Relaxed structures: GaP

In GaP, one P atom in 16 was replaced by Si, Se or Te. All runs used one cell of 32 atoms, in which the atoms and the lattice relaxed.

GaP (F-43m), relaxed in PBE (Quantum ESPRESSO):
{"group": "F-43m", "cell": {"a": 5.501}, "sites": [["Ga", "4a", 0, 0, 0], ["P", "4d", 0.25, 0.25, 0.75]]}

GaP (F-43m), relaxed in PBE+D3(BJ) (VASP):
{"group": "F-43m", "cell": {"a": 5.443}, "sites": [["Ga", "4a", 0, 0, 0], ["P", "4d", 0.25, 0.25, 0.75]]}

Si substituting for P in GaP (F-43m), 1 in 16, relaxed in PBE (Quantum ESPRESSO):
{"group": "I-43m", "cell": {"a": 11.02}, "sites": [["Ga", "8c", 0.1251, 0.1251, 0.8749], ["Ga", "24g", 0.1245, 0.1245, 0.3745], ["P", "6b", 0, 0, 0.5], ["P", "24g", 0.0007, 0.2508, 0.7492], ["Si", "2a", 0, 0, 0]]}

Si substituting for P in GaP (F-43m), 1 in 16, relaxed in PBE+D3(BJ) (VASP):
{"group": "I-43m", "cell": {"a": 10.905}, "sites": [["Ga", "8c", 0.1252, 0.1252, 0.8748], ["Ga", "24g", 0.1244, 0.1244, 0.3744], ["P", "6b", 0, 0, 0.5], ["P", "24g", 0.0007, 0.2508, 0.7492], ["Si", "2a", 0, 0, 0]]}

Se substituting for P in GaP (F-43m), 1 in 16, relaxed in PBE (Quantum ESPRESSO):
{"group": "I-43m", "cell": {"a": 11.074}, "sites": [["Ga", "8c", 0.1336, 0.1336, 0.8664], ["Ga", "24g", 0.1243, 0.1243, 0.3756], ["P", "6b", 0, 0, 0.5], ["P", "24g", 0.001, 0.2512, 0.2512], ["Se", "2a", 0, 0, 0]]}

Se substituting for P in GaP (F-43m), 1 in 16, relaxed in PBE+D3(BJ) (VASP):
{"group": "I-43m", "cell": {"a": 10.935}, "sites": [["Ga", "8c", 0.1336, 0.1336, 0.8664], ["Ga", "24g", 0.1243, 0.3757, 0.6243], ["P", "6b", 0, 0, 0.5], ["P", "24g", 0.0013, 0.2512, 0.2512], ["Se", "2a", 0, 0, 0]]}

Te substituting for P in GaP (F-43m), 1 in 16, relaxed in PBE (Quantum ESPRESSO):
{"group": "I-43m", "cell": {"a": 11.12}, "sites": [["Ga", "8c", 0.1398, 0.1398, 0.8602], ["Ga", "24g", 0.1233, 0.1233, 0.3756], ["P", "6b", 0, 0, 0.5], ["P", "24g", 0.0009, 0.2529, 0.2529], ["Te", "2a", 0, 0, 0]]}

Te substituting for P in GaP (F-43m), 1 in 16, relaxed in PBE+D3(BJ) (VASP):
{"group": "I-43m", "cell": {"a": 10.972}, "sites": [["Ga", "8c", 0.1398, 0.1398, 0.8602], ["Ga", "24g", 0.1232, 0.1232, 0.3757], ["P", "6b", 0, 0, 0.5], ["P", "24g", 0.0012, 0.253, 0.253], ["Te", "2a", 0, 0, 0]]}
